Relaxed structures: Ta5Si3

Biaxial strain was applied to Ta5Si3 in the (110) plane. Positive strain is tensile. The atoms and the rest of the lattice relaxed, so that the only stress is the imposed one.

Ta5Si3 (I4/mcm), -1% biaxial strain in the (110) plane, relaxed in PBE (Quantum ESPRESSO):
{"group": "Fmmm", "cell": {"a": 9.176, "b": 9.334, "c": 11.814}, "sites": [["Si", "8f", 0.25, 0.25, 0.25], ["Si", "8g", 0.1304, 0, 0.5], ["Si", "8h", 0, 0.1297, 0], ["Ta", "8e", 0.25, 0.25, 0], ["Ta", "16m", 0, 0.1644, 0.3502], ["Ta", "16n", 0.1647, 0, 0.1506]]}

Ta5Si3 (I4/mcm), -2% biaxial strain in the (110) plane, relaxed in PBE (Quantum ESPRESSO):
{"group": "Fmmm", "cell": {"a": 9.084, "b": 9.401, "c": 11.695}, "sites": [["Si", "8f", 0.25, 0.25, 0.25], ["Si", "8g", 0.1306, 0, 0], ["Si", "8h", 0, 0.1294, 0.5], ["Ta", "8e", 0.25, 0.25, 0], ["Ta", "16m", 0, 0.1642, 0.1495], ["Ta", "16n", 0.1646, 0, 0.3491]]}

Ta5Si3 (I4/mcm), -3% biaxial strain in the (110) plane, relaxed in PBE (Quantum ESPRESSO):
{"group": "Fmmm", "cell": {"a": 8.991, "b": 9.472, "c": 11.575}, "sites": [["Si", "8f", 0.25, 0.25, 0.25], ["Si", "8g", 0.1308, 0, 0], ["Si", "8h", 0, 0.1293, 0.5], ["Ta", "8e", 0.25, 0.25, 0], ["Ta", "16m", 0, 0.1638, 0.1493], ["Ta", "16n", 0.1645, 0, 0.3489]]}

Ta5Si3 (I4/mcm), -3% biaxial strain in the (110) plane, other dimensions held, relaxed in PBE (Quantum ESPRESSO):
{"group": "Fmmm", "cell": {"a": 8.991, "b": 9.269, "c": 11.575}, "sites": [["Si", "8f", 0.25, 0.25, 0.25], ["Si", "8g", 0.1306, 0, 0], ["Si", "8h", 0, 0.1294, 0.5], ["Ta", "8e", 0.25, 0.25, 0], ["Ta", "16m", 0, 0.1641, 0.1498], ["Ta", "16n", 0.1645, 0, 0.349]]}
